Relaxed structures: Sr4CaTe5

Films of Sr4CaTe5 with (110) faces were cut to different thicknesses. Each has the bulk's composition, and bare surfaces. Indices refer to the conventional cell of the ordered crystal (I4/mmm). On the cubic axes of the simpler crystal in which Ca and Sr aren't told apart, (110) is of the type {100}. The in-plane lattice was held at the bulk's, and all atoms relaxed.

The (110) surface of Sr4CaTe5 (I4/mmm), 6.6 Å film, relaxed in HSE06:
20
Lattice="16.9024 0.0004 0 -1.3049 6.512 0 0 0 16.277" pbc="T T F"
Te 0 0 6.425
Te 6.494 1.301 6.375
Te 13.093 2.624 6.373
Te 2.504 3.889 6.373
Te 9.103 5.211 6.375
Sr 3.218 0.645 6.606
Sr 9.784 1.961 6.606
Sr 5.814 4.552 6.606
Sr 12.379 5.867 6.606
Ca -0.652 3.256 6.74
Ca 0 0 9.537
Sr 6.466 1.296 9.671
Sr 13.032 2.611 9.671
Sr 2.566 3.901 9.671
Sr 9.131 5.217 9.671
Te 3.157 0.633 9.904
Te 9.755 1.955 9.902
Te -0.652 3.256 9.852
Te 5.842 4.557 9.902
Te 12.441 5.88 9.904

The (110) surface of Sr4CaTe5 (I4/mmm), 6.6 Å film, relaxed in PBEsol:
20
Lattice="16.678 0 0 -1.2878 6.4263 0 0 0 16.277" pbc="T T F"
Te 0 0 6.447
Te 6.411 1.285 6.397
Te 12.92 2.589 6.395
Te 2.47 3.837 6.395
Te 8.979 5.142 6.397
Sr 3.179 0.637 6.619
Sr 9.656 1.935 6.62
Sr 5.734 4.491 6.62
Sr 12.211 5.789 6.619
Ca -0.644 3.213 6.751
Ca 0 0 9.526
Sr 6.378 1.278 9.657
Sr 12.855 2.576 9.658
Sr 2.535 3.85 9.658
Sr 9.012 5.148 9.657
Te -0.644 3.213 9.83
Te 3.114 0.624 9.882
Te 9.623 1.928 9.88
Te 5.767 4.498 9.88
Te 12.276 5.802 9.882

The (110) surface of Sr4CaTe5 (I4/mmm), 6.6 Å film, relaxed in r2SCAN:
20
Lattice="16.9251 0.0001 0 -1.3068 6.5213 0 0 0 16.277" pbc="T T F"
Te 0 0 6.432
Te 6.503 1.303 6.376
Te 13.112 2.628 6.373
Te 2.506 3.894 6.373
Te 9.115 5.218 6.376
Sr 3.223 0.646 6.599
Sr 9.798 1.963 6.598
Sr 5.821 4.558 6.598
Sr 12.395 5.876 6.599
Ca -0.653 3.261 6.735
Ca 0 0 9.542
Sr 6.474 1.297 9.679
Sr 13.049 2.615 9.678
Sr 2.569 3.906 9.678
Sr 9.144 5.224 9.679
Te -0.653 3.261 9.845
Te 3.159 0.633 9.904
Te 9.769 1.958 9.901
Te 5.85 4.564 9.901
Te 12.459 5.888 9.904

The (110) surface of Sr4CaTe5 (I4/mmm), 9.8 Å film, relaxed in HSE06:
30
Lattice="16.9024 0.0004 0 -1.3049 6.512 0 0 0 19.554" pbc="T T F"
Te 6.496 1.302 6.379
Te 13.1 2.625 6.381
Te 2.497 3.887 6.381
Te 9.101 5.211 6.379
Te 0 0 6.548
Sr 3.215 0.644 6.525
Sr 9.786 1.961 6.514
Sr 5.811 4.551 6.514
Sr 12.382 5.868 6.525
Ca -0.652 3.256 6.689
Ca 0 0 9.777
Te 3.187 0.639 9.777
Sr 6.474 1.297 9.777
Te 9.757 1.955 9.777
Sr 13.025 2.61 9.777
Te -0.652 3.256 9.777
Sr 2.573 3.902 9.777
Te 5.84 4.557 9.777
Sr 9.123 5.215 9.777
Te 12.411 5.874 9.777
Ca -0.652 3.256 12.865
Te 0 0 13.006
Sr 3.215 0.644 13.029
Sr 9.786 1.961 13.04
Sr 5.811 4.551 13.04
Sr 12.382 5.868 13.029
Te 6.496 1.302 13.175
Te 13.1 2.625 13.173
Te 2.497 3.887 13.173
Te 9.101 5.211 13.175

The (110) surface of Sr4CaTe5 (I4/mmm), 9.8 Å film, relaxed in PBEsol:
30
Lattice="16.678 0 0 -1.2878 6.4263 0 0 0 19.554" pbc="T T F"
Te 6.413 1.285 6.425
Te 12.926 2.59 6.428
Te 2.464 3.836 6.428
Te 8.977 5.141 6.425
Te 0 0 6.592
Sr 3.176 0.636 6.562
Sr 9.658 1.935 6.552
Sr 5.732 4.491 6.552
Sr 12.214 5.79 6.562
Ca -0.644 3.213 6.724
Ca 0 0 9.777
Te 3.14 0.629 9.777
Sr 6.386 1.28 9.777
Te 9.625 1.929 9.777
Sr 12.849 2.575 9.777
Te -0.644 3.213 9.777
Sr 2.541 3.851 9.777
Te 5.766 4.498 9.777
Sr 9.004 5.147 9.777
Te 12.25 5.797 9.777
Ca -0.644 3.213 12.83
Te 0 0 12.962
Sr 3.176 0.636 12.992
Sr 9.658 1.935 13.002
Sr 5.732 4.491 13.002
Sr 12.214 5.79 12.992
Te 6.413 1.285 13.129
Te 12.926 2.59 13.126
Te 2.464 3.836 13.126
Te 8.977 5.141 13.129

The (110) surface of Sr4CaTe5 (I4/mmm), 9.8 Å film, relaxed in r2SCAN:
30
Lattice="16.9251 0.0001 0 -1.3068 6.5213 0 0 0 19.554" pbc="T T F"
Te 6.505 1.304 6.375
Te 13.12 2.629 6.378
Te 2.499 3.892 6.378
Te 9.113 5.218 6.375
Te 0 0 6.547
Sr 3.219 0.645 6.517
Sr 9.8 1.964 6.505
Sr 5.818 4.558 6.505
Sr 12.399 5.876 6.517
Ca -0.653 3.261 6.687
Ca 0 0 9.777
Te 3.189 0.639 9.777
Sr 6.482 1.299 9.777
Te 9.77 1.958 9.777
Sr 13.041 2.613 9.777
Te -0.653 3.261 9.777
Sr 2.577 3.908 9.777
Te 5.848 4.564 9.777
Sr 9.136 5.222 9.777
Te 12.429 5.882 9.777
Ca -0.653 3.261 12.867
Te 0 0 13.007
Sr 3.219 0.645 13.037
Sr 9.8 1.964 13.049
Sr 5.818 4.558 13.049
Sr 12.399 5.876 13.037
Te 6.505 1.304 13.179
Te 13.12 2.629 13.176
Te 2.499 3.892 13.176
Te 9.113 5.218 13.179

The (110) surface of Sr4CaTe5 (I4/mmm), 13.1 Å film, relaxed in HSE06:
40
Lattice="16.9024 0.0004 0 -1.3049 6.512 0 0 0 22.831" pbc="T T F"
Te 6.493 1.301 6.328
Te 13.107 2.627 6.347
Te 2.49 3.886 6.347
Te 9.104 5.211 6.328
Te 0 0 6.544
Sr 3.211 0.644 6.521
Sr 9.787 1.961 6.499
Sr 5.81 4.551 6.499
Sr 12.386 5.869 6.521
Ca -0.652 3.256 6.742
Ca 0 0 9.739
Sr 6.473 1.297 9.698
Sr 13.024 2.61 9.711
Sr 2.573 3.902 9.711
Sr 9.125 5.215 9.698
Te 3.182 0.638 9.784
Te 9.753 1.954 9.77
Te 5.844 4.558 9.77
Te 12.415 5.875 9.784
Te -0.652 3.256 9.857
Te 0 0 12.974
Te 13.068 2.619 13.047
Te 2.53 3.894 13.047
Sr 3.226 0.646 13.12
Te 6.497 1.302 13.061
Sr 9.777 1.959 13.133
Ca -0.652 3.256 13.092
Sr 5.82 4.553 13.133
Te 9.101 5.21 13.061
Sr 12.372 5.866 13.12
Ca 0 0 16.089
Sr 6.463 1.295 16.332
Sr 13.039 2.613 16.31
Te -0.652 3.256 16.287
Sr 2.559 3.899 16.31
Sr 9.135 5.217 16.332
Te 3.142 0.63 16.484
Te 9.757 1.955 16.503
Te 5.841 4.557 16.503
Te 12.455 5.883 16.484

The (110) surface of Sr4CaTe5 (I4/mmm), 13.1 Å film, relaxed in PBEsol:
40
Lattice="16.678 0 0 -1.2878 6.4263 0 0 0 22.831" pbc="T T F"
Te 6.41 1.285 6.396
Te 12.933 2.592 6.414
Te 2.458 3.835 6.414
Te 8.98 5.142 6.396
Te 0 0 6.61
Sr 3.172 0.636 6.58
Sr 9.659 1.936 6.56
Sr 5.731 4.491 6.56
Sr 12.218 5.791 6.58
Ca -0.644 3.213 6.801
Sr 6.385 1.279 9.723
Sr 12.849 2.575 9.735
Sr 2.542 3.852 9.735
Sr 9.006 5.147 9.723
Ca 0 0 9.766
Te 3.137 0.629 9.806
Te 9.621 1.928 9.795
Te 5.769 4.498 9.795
Te 12.253 5.798 9.806
Te -0.644 3.213 9.881
Te 0 0 12.95
Te 6.413 1.285 13.036
Te 12.897 2.585 13.025
Te 2.493 3.842 13.025
Te 8.978 5.141 13.036
Sr 3.186 0.638 13.096
Sr 9.649 1.934 13.108
Ca -0.644 3.213 13.065
Sr 5.741 4.493 13.108
Sr 12.205 5.788 13.096
Ca 0 0 16.03
Te -0.644 3.213 16.221
Sr 6.375 1.278 16.271
Sr 12.862 2.577 16.251
Sr 2.529 3.849 16.251
Sr 9.015 5.149 16.271
Te 3.101 0.621 16.417
Te 9.624 1.929 16.435
Te 5.766 4.498 16.435
Te 12.289 5.805 16.417

The (110) surface of Sr4CaTe5 (I4/mmm), 13.1 Å film, relaxed in r2SCAN:
40
Lattice="16.9251 0.0001 0 -1.3068 6.5213 0 0 0 22.831" pbc="T T F"
Te 6.502 1.303 6.323
Te 13.127 2.631 6.343
Te 2.491 3.891 6.343
Te 9.117 5.218 6.323
Te 0 0 6.545
Sr 3.215 0.644 6.511
Sr 9.801 1.964 6.487
Sr 5.817 4.557 6.487
Sr 12.403 5.877 6.511
Ca -0.653 3.261 6.737
Ca 0 0 9.742
Sr 6.481 1.299 9.698
Sr 13.041 2.613 9.711
Sr 2.577 3.908 9.711
Sr 9.137 5.223 9.698
Te 3.185 0.638 9.78
Te 9.766 1.957 9.766
Te 5.852 4.564 9.766
Te 12.433 5.883 9.78
Te -0.653 3.261 9.852
Te 0 0 12.979
Sr 3.23 0.647 13.12
Te 6.505 1.304 13.065
Sr 9.791 1.962 13.133
Te 13.086 2.622 13.051
Ca -0.653 3.261 13.089
Te 2.532 3.899 13.051
Sr 5.828 4.559 13.133
Te 9.113 5.218 13.065
Sr 12.388 5.874 13.12
Ca 0 0 16.094
Sr 6.47 1.297 16.344
Sr 13.057 2.616 16.32
Te -0.653 3.261 16.286
Sr 2.562 3.905 16.32
Sr 9.148 5.225 16.344
Te 3.145 0.63 16.488
Te 9.77 1.958 16.508
Te 5.848 4.564 16.508
Te 12.473 5.891 16.488
